Relaxed structures: Ba3Ru4Ga4

The amount of Sr in Ba3Ru4Ga4 was varied, by putting it in place of one Ba atom in cells of 44 and 22 atoms. In each cell the atoms and the lattice relaxed.

Ba3Ru4Ga4 (I-43m), relaxed in PBEsol (our DFT code):
{"group": "I-43m", "cell": {"a": 7.845}, "sites": [["Ba", "6b", 0, 0, 0.5], ["Ga", "8c", 0.1945, 0.1945, 0.8055], ["Ru", "8c", 0.1198, 0.1198, 0.1198]]}

Ba3Ru4Ga4 (I-43m), relaxed in AM05 (VASP):
{"group": "I-43m", "cell": {"a": 7.851}, "sites": [["Ba", "6b", 0, 0, 0.5], ["Ga", "8c", 0.1951, 0.1951, 0.8049], ["Ru", "8c", 0.1186, 0.1186, 0.1186]]}

Ba3Ru4Ga4 (I-43m), relaxed in SG4 (VASP):
{"group": "I-43m", "cell": {"a": 7.848}, "sites": [["Ba", "6b", 0, 0, 0.5], ["Ga", "8c", 0.1949, 0.1949, 0.8051], ["Ru", "8c", 0.1194, 0.1194, 0.1194]]}

Ba3Ru4Ga4 (I-43m), relaxed in r2SCAN+SOC (our DFT code):
{"group": "I-43m", "cell": {"a": 7.92}, "sites": [["Ba", "6b", 0, 0, 0.5], ["Ga", "8c", 0.1938, 0.1938, 0.8062], ["Ru", "8c", 0.1197, 0.1197, 0.1197]]}

Sr substituting for Ba in Ba3Ru4Ga4 (I-43m), 8.33% Sr, relaxed in r2SCAN (our DFT code):
{"group": "I-4m2", "cell": {"a": 11.202, "c": 15.751}, "sites": [["Ba", "2a", 0, 0, 0], ["Ba", "2c", 0, 0.5, 0.25], ["Ba", "2d", 0, 0.5, 0.75], ["Ba", "8g", 0.2499, 0.2499, 0.5], ["Ba", "8h", 0.2487, 0.2513, 0.75], ["Ga", "8i", 0, 0.1912, 0.65], ["Ga", "8i", 0, 0.1936, 0.1539], ["Ga", "8i", 0, 0.305, 0.4042], ["Ga", "8i", 0, 0.3057, 0.9036], ["Ru", "8i", 0, 0.1195, 0.312], ["Ru", "8i", 0, 0.1195, 0.8086], ["Ru", "8i", 0, 0.3802, 0.0608], ["Ru", "8i", 0, 0.3808, 0.5605], ["Sr", "2b", 0, 0, 0.5]]}

Sr substituting for Ba in Ba3Ru4Ga4 (I-43m), 8.33% Sr, relaxed in PBEsol (our DFT code):
{"group": "I-4m2", "cell": {"a": 11.102, "c": 15.613}, "sites": [["Ba", "2a", 0, 0, 0], ["Ba", "2c", 0, 0.5, 0.25], ["Ba", "2d", 0, 0.5, 0.75], ["Ba", "8g", 0.2499, 0.2499, 0], ["Ba", "8h", 0.2488, 0.2512, 0.75], ["Ga", "8i", 0, 0.1924, 0.6498], ["Ga", "8i", 0, 0.1946, 0.1532], ["Ga", "8i", 0, 0.3042, 0.4037], ["Ga", "8i", 0, 0.3046, 0.903], ["Ru", "8i", 0, 0.1194, 0.8086], ["Ru", "8i", 0, 0.1194, 0.3116], ["Ru", "8i", 0, 0.3805, 0.0606], ["Ru", "8i", 0, 0.381, 0.5605], ["Sr", "2b", 0, 0, 0.5]]}

Sr substituting for Ba in Ba3Ru4Ga4 (I-43m), 8.33% Sr, relaxed in SG4 (VASP):
{"group": "I-4m2", "cell": {"a": 11.104, "c": 15.624}, "sites": [["Ba", "2a", 0, 0, 0], ["Ba", "2c", 0, 0.5, 0.25], ["Ba", "2d", 0, 0.5, 0.75], ["Ba", "8g", 0.2498, 0.2498, 0], ["Ba", "8h", 0.2489, 0.2511, 0.75], ["Ga", "8i", 0, 0.1928, 0.6499], ["Ga", "8i", 0, 0.1948, 0.153], ["Ga", "8i", 0, 0.304, 0.4036], ["Ga", "8i", 0, 0.3043, 0.9029], ["Ru", "8i", 0, 0.1191, 0.8084], ["Ru", "8i", 0, 0.1191, 0.3113], ["Ru", "8i", 0, 0.3809, 0.0603], ["Ru", "8i", 0, 0.3814, 0.5603], ["Sr", "2b", 0, 0, 0.5]]}

Sr substituting for Ba in Ba3Ru4Ga4 (I-43m), 8.33% Sr, relaxed in r2SCAN+SOC (our DFT code):
{"group": "I-4m2", "cell": {"a": 11.202, "c": 15.767}, "sites": [["Ba", "2a", 0, 0, 0], ["Ba", "2c", 0, 0.5, 0.25], ["Ba", "2d", 0, 0.5, 0.75], ["Ba", "8g", 0.2499, 0.2499, 0.5], ["Ba", "8h", 0.2487, 0.2513, 0.75], ["Ga", "8i", 0, 0.1914, 0.6498], ["Ga", "8i", 0, 0.1937, 0.1536], ["Ga", "8i", 0, 0.3049, 0.4039], ["Ga", "8i", 0, 0.3056, 0.9033], ["Ru", "8i", 0, 0.1195, 0.3118], ["Ru", "8i", 0, 0.1195, 0.8083], ["Ru", "8i", 0, 0.3803, 0.0605], ["Ru", "8i", 0, 0.3808, 0.5602], ["Sr", "2b", 0, 0, 0.5]]}

Sr substituting for Ba in Ba3Ru4Ga4 (I-43m), 8.33% Sr, relaxed in HSE06 (our DFT code):
{"group": "I-4m2", "cell": {"a": 11.178, "c": 15.713}, "sites": [["Ba", "2a", 0, 0, 0], ["Ba", "2c", 0, 0.5, 0.25], ["Ba", "2d", 0, 0.5, 0.75], ["Ba", "8g", 0.2498, 0.2498, 0], ["Ba", "8h", 0.2491, 0.2509, 0.75], ["Ga", "8i", 0, 0.192, 0.6499], ["Ga", "8i", 0, 0.1942, 0.1528], ["Ga", "8i", 0, 0.3042, 0.4043], ["Ga", "8i", 0, 0.3046, 0.9032], ["Ru", "8i", 0, 0.1184, 0.8078], ["Ru", "8i", 0, 0.1187, 0.3109], ["Ru", "8i", 0, 0.3813, 0.0603], ["Ru", "8i", 0, 0.382, 0.5601], ["Sr", "2b", 0, 0, 0.5]]}

Sr substituting for Ba in Ba3Ru4Ga4 (I-43m), 16.7% Sr, relaxed in r2SCAN (our DFT code):
{"group": "P-42m", "cell": {"a": 7.926, "c": 7.838}, "sites": [["Ba", "1d", 0.5, 0.5, 0], ["Ba", "2e", 0, 0.5, 0], ["Ba", "2f", 0, 0.5, 0.5], ["Ga", "4n", 0.1911, 0.1911, 0.8012], ["Ga", "4n", 0.3045, 0.3045, 0.3088], ["Ru", "4n", 0.119, 0.119, 0.1214], ["Ru", "4n", 0.3809, 0.3809, 0.6222], ["Sr", "1c", 0, 0, 0.5]]}

Sr substituting for Ba in Ba3Ru4Ga4 (I-43m), 16.7% Sr, relaxed in PBEsol (our DFT code):
{"group": "P-42m", "cell": {"a": 7.857, "c": 7.766}, "sites": [["Ba", "1d", 0.5, 0.5, 0], ["Ba", "2e", 0, 0.5, 0], ["Ba", "2f", 0, 0.5, 0.5], ["Ga", "4n", 0.1922, 0.1922, 0.8005], ["Ga", "4n", 0.3035, 0.3035, 0.3079], ["Ru", "4n", 0.1191, 0.1191, 0.1206], ["Ru", "4n", 0.3812, 0.3812, 0.622], ["Sr", "1c", 0, 0, 0.5]]}

Sr substituting for Ba in Ba3Ru4Ga4 (I-43m), 16.7% Sr, relaxed in AM05 (VASP):
{"group": "P-42m", "cell": {"a": 7.861, "c": 7.776}, "sites": [["Ba", "1d", 0.5, 0.5, 0], ["Ba", "2e", 0, 0.5, 0], ["Ba", "2f", 0, 0.5, 0.5], ["Ga", "4n", 0.1928, 0.1928, 0.8002], ["Ga", "4n", 0.3031, 0.3031, 0.3073], ["Ru", "4n", 0.1181, 0.1181, 0.1197], ["Ru", "4n", 0.3822, 0.3822, 0.6209], ["Sr", "1c", 0, 0, 0.5]]}

Sr substituting for Ba in Ba3Ru4Ga4 (I-43m), 16.7% Sr, relaxed in SG4 (VASP):
{"group": "P-42m", "cell": {"a": 7.857, "c": 7.777}, "sites": [["Ba", "1d", 0.5, 0.5, 0], ["Ba", "2e", 0, 0.5, 0], ["Ba", "2f", 0, 0.5, 0.5], ["Ga", "4n", 0.1926, 0.1926, 0.8004], ["Ga", "4n", 0.3034, 0.3034, 0.3074], ["Ru", "4n", 0.1188, 0.1188, 0.1201], ["Ru", "4n", 0.3815, 0.3815, 0.6215], ["Sr", "1c", 0, 0, 0.5]]}

Sr substituting for Ba in Ba3Ru4Ga4 (I-43m), 16.7% Sr, relaxed in r2SCAN+SOC (our DFT code):
{"group": "P-42m", "cell": {"a": 7.928, "c": 7.838}, "sites": [["Ba", "1d", 0.5, 0.5, 0], ["Ba", "2e", 0, 0.5, 0], ["Ba", "2f", 0, 0.5, 0.5], ["Ga", "4n", 0.1912, 0.1912, 0.8011], ["Ga", "4n", 0.3043, 0.3043, 0.3085], ["Ru", "4n", 0.119, 0.119, 0.121], ["Ru", "4n", 0.381, 0.381, 0.6218], ["Sr", "1c", 0, 0, 0.5]]}

Sr substituting for Ba in Ba3Ru4Ga4 (I-43m), 16.7% Sr, relaxed in HSE06 (our DFT code):
{"group": "P-42m", "cell": {"a": 7.903, "c": 7.84}, "sites": [["Ba", "1d", 0.5, 0.5, 0], ["Ba", "2e", 0, 0.5, 0], ["Ba", "2f", 0, 0.5, 0.5], ["Ga", "4n", 0.1914, 0.1914, 0.8009], ["Ga", "4n", 0.3042, 0.3042, 0.3082], ["Ru", "4n", 0.1182, 0.1182, 0.1199], ["Ru", "4n", 0.3817, 0.3817, 0.6204], ["Sr", "1c", 0, 0, 0.5]]}
